Relaxed structures: ScN

In ScN, every Sc atom was replaced by Al, Y or In. Each began in the structure of ScN, and the atoms and the lattice relaxed within its symmetry.

YN (Fm-3m), held on the lattice of ScN, relaxed in PBE (VASP):
{"group": "Fm-3m", "cell": {"a": 4.518}, "sites": [["N", "4b", 0, 0, 0.5], ["Y", "4a", 0, 0, 0]]}
